Relaxed structures: SrAu2AgZn2

One point defect at a time was put into SrAu2AgZn2: Sr vacancy; Au-on-Ag antisite; Au interstitial. The perfect cell has 36 atoms. Its lattice was held, and the atoms relaxed.

SrAu2AgZn2 (P-3m1), relaxed in r2SCAN:
{"group": "P-3m1", "cell": {"a": 4.472, "c": 7.171}, "sites": [["Ag", "1b", 0, 0, 0.5], ["Au", "2d", "1/3", "2/3", 0.2901], ["Sr", "1a", 0, 0, 0], ["Zn", "2d", "1/3", "2/3", 0.6707]]}

A neutral Sr vacancy in SrAu2AgZn2 (P-3m1), 36-atom cell, relaxed in r2SCAN:
{"group": "P-31m", "cell": {"a": 7.745, "c": 14.342}, "sites": [["Ag", "2e", 0, 0, 0.2396], ["Ag", "4h", "1/3", "2/3", 0.2508], ["Au", "6k", 0, 0.3323, 0.3548], ["Au", "6k", 0, 0.3431, 0.8522], ["Sr", "1b", 0, 0, 0.5], ["Sr", "2c", "1/3", "2/3", 0], ["Sr", "2d", "1/3", "2/3", 0.5], ["Zn", "6k", 0, 0.3237, 0.1604], ["Zn", "6k", 0, 0.3321, 0.6639]]}

A neutral Sr vacancy in SrAu2AgZn2 (P-3m1), 36-atom cell, relaxed in PBEsol:
{"group": "P-31m", "cell": {"a": 7.708, "c": 14.022}, "sites": [["Ag", "2e", 0, 0, 0.2407], ["Ag", "4h", "1/3", "2/3", 0.2501], ["Au", "6k", 0, 0.3322, 0.3538], ["Au", "6k", 0, 0.3421, 0.8528], ["Sr", "1b", 0, 0, 0.5], ["Sr", "2c", "1/3", "2/3", 0], ["Sr", "2d", "1/3", "2/3", 0.5], ["Zn", "6k", 0, 0.324, 0.1586], ["Zn", "6k", 0, 0.3329, 0.6623]]}

A neutral Au-on-Ag antisite in SrAu2AgZn2 (P-3m1), 36-atom cell, relaxed in r2SCAN:
{"group": "P-31m", "cell": {"a": 7.745, "c": 14.342}, "sites": [["Ag", "1a", 0, 0, 0], ["Ag", "2c", "1/3", "2/3", 0], ["Ag", "2d", "1/3", "2/3", 0.5], ["Au", "1b", 0, 0, 0.5], ["Au", "6k", 0, 0.3331, 0.1049], ["Au", "6k", 0, 0.338, 0.606], ["Sr", "2e", 0, 0, 0.2511], ["Sr", "4h", "1/3", "2/3", 0.2498], ["Zn", "6k", 0, 0.3291, 0.4156], ["Zn", "6k", 0, 0.3335, 0.9144]]}

A neutral Au-on-Ag antisite in SrAu2AgZn2 (P-3m1), 36-atom cell, relaxed in PBEsol:
{"group": "P-31m", "cell": {"a": 7.708, "c": 14.022}, "sites": [["Ag", "1a", 0, 0, 0], ["Ag", "2c", "1/3", "2/3", 0], ["Ag", "2d", "1/3", "2/3", 0.5], ["Au", "1b", 0, 0, 0.5], ["Au", "6k", 0, 0.3331, 0.1049], ["Au", "6k", 0, 0.3367, 0.6056], ["Sr", "2e", 0, 0, 0.251], ["Sr", "4h", "1/3", "2/3", 0.2498], ["Zn", "6k", 0, 0.3305, 0.4136], ["Zn", "6k", 0, 0.3334, 0.9129]]}

A neutral Au interstitial in SrAu2AgZn2 (P-3m1), 36-atom cell, relaxed in r2SCAN:
{"group": "P31m", "cell": {"a": 7.745, "c": 14.342}, "sites": [["Ag", "3c", 0, 0.326, 0.2551], ["Ag", "3c", 0, 0.3469, 0.7508], ["Au", "1a", 0, 0, 0.1415], ["Au", "1a", 0, 0, 0.5918], ["Au", "1a", 0, 0, 0.9483], ["Au", "2b", "1/3", "2/3", 0.152], ["Au", "2b", "1/3", "2/3", 0.6483], ["Au", "3c", 0, 0.6743, 0.3571], ["Au", "3c", 0, 0.6746, 0.854], ["Sr", "3c", 0, 0.3672, 0.5025], ["Sr", "3c", 0, 0.3708, 0.0063], ["Zn", "1a", 0, 0, 0.3972], ["Zn", "1a", 0, 0, 0.7714], ["Zn", "2b", "1/3", "2/3", 0.337], ["Zn", "2b", "1/3", "2/3", 0.8395], ["Zn", "3c", 0, 0.6711, 0.1715], ["Zn", "3c", 0, 0.682, 0.6651]]}

A neutral Au interstitial in SrAu2AgZn2 (P-3m1), 36-atom cell, relaxed in PBEsol:
{"group": "P31m", "cell": {"a": 7.708, "c": 14.022}, "sites": [["Ag", "3c", 0, 0.3286, 0.2557], ["Ag", "3c", 0, 0.3481, 0.7517], ["Au", "1a", 0, 0, 0.1486], ["Au", "1a", 0, 0, 0.5879], ["Au", "1a", 0, 0, 0.9521], ["Au", "2b", "1/3", "2/3", 0.152], ["Au", "2b", "1/3", "2/3", 0.649], ["Au", "3c", 0, 0.6727, 0.3569], ["Au", "3c", 0, 0.6775, 0.8546], ["Sr", "3c", 0, 0.3661, 0.5023], ["Sr", "3c", 0, 0.3709, 0.0062], ["Zn", "1a", 0, 0, 0.3887], ["Zn", "1a", 0, 0, 0.7709], ["Zn", "2b", "1/3", "2/3", 0.3394], ["Zn", "2b", "1/3", "2/3", 0.841], ["Zn", "3c", 0, 0.6703, 0.1692], ["Zn", "3c", 0, 0.6829, 0.6635]]}
